Relaxed structures: HfTiO4

Biaxial strain was applied to HfTiO4 in the (110) plane. Positive strain is tensile. The atoms and the rest of the lattice relaxed, so that the only stress is the imposed one.

HfTiO4 (P-421m), -0.8% biaxial strain in the (110) plane, relaxed in PBE (Quantum ESPRESSO):
{"group": "Cmm2", "cell": {"a": 6.682, "b": 6.755, "c": 6.165}, "sites": [["Hf", "2a", 0, 0, 0.3719], ["Hf", "2b", 0, 0.5, 0.6275], ["O", "4d", 0.1907, 0, 0.6378], ["O", "4d", 0.1987, 0, 0.1113], ["O", "4e", 0, 0.3015, 0.8887], ["O", "4e", 0, 0.3087, 0.3629], ["Ti", "2a", 0, 0, 0.8818], ["Ti", "2b", 0, 0.5, 0.1175]]}

HfTiO4 (P-421m), -1.6% biaxial strain in the (110) plane, relaxed in PBE (Quantum ESPRESSO):
{"group": "Cmm2", "cell": {"a": 6.628, "b": 6.774, "c": 6.115}, "sites": [["Hf", "2a", 0, 0, 0.3714], ["Hf", "2b", 0, 0.5, 0.6276], ["O", "4d", 0.1907, 0, 0.6381], ["O", "4d", 0.1996, 0, 0.1113], ["O", "4e", 0, 0.3008, 0.8886], ["O", "4e", 0, 0.3081, 0.363], ["Ti", "2a", 0, 0, 0.881], ["Ti", "2b", 0, 0.5, 0.1178]]}

HfTiO4 (P-421m), -2.4% biaxial strain in the (110) plane, relaxed in PBE (Quantum ESPRESSO):
{"group": "Cmm2", "cell": {"a": 6.574, "b": 6.795, "c": 6.065}, "sites": [["Hf", "2a", 0, 0, 0.3711], ["Hf", "2b", 0, 0.5, 0.6277], ["O", "4d", 0.1908, 0, 0.6384], ["O", "4d", 0.2004, 0, 0.1112], ["O", "4e", 0, 0.3001, 0.8885], ["O", "4e", 0, 0.3074, 0.3631], ["Ti", "2a", 0, 0, 0.8805], ["Ti", "2b", 0, 0.5, 0.1181]]}

HfTiO4 (P-421m), -2.4% biaxial strain in the (110) plane, other dimensions held, relaxed in PBE (Quantum ESPRESSO):
{"group": "Cmm2", "cell": {"a": 6.574, "b": 6.736, "c": 6.065}, "sites": [["Hf", "2a", 0, 0, 0.3709], ["Hf", "2b", 0, 0.5, 0.6285], ["O", "4d", 0.191, 0, 0.6381], ["O", "4d", 0.2008, 0, 0.1113], ["O", "4e", 0, 0.2994, 0.8885], ["O", "4e", 0, 0.3077, 0.3629], ["Ti", "2a", 0, 0, 0.8803], ["Ti", "2b", 0, 0.5, 0.1189]]}
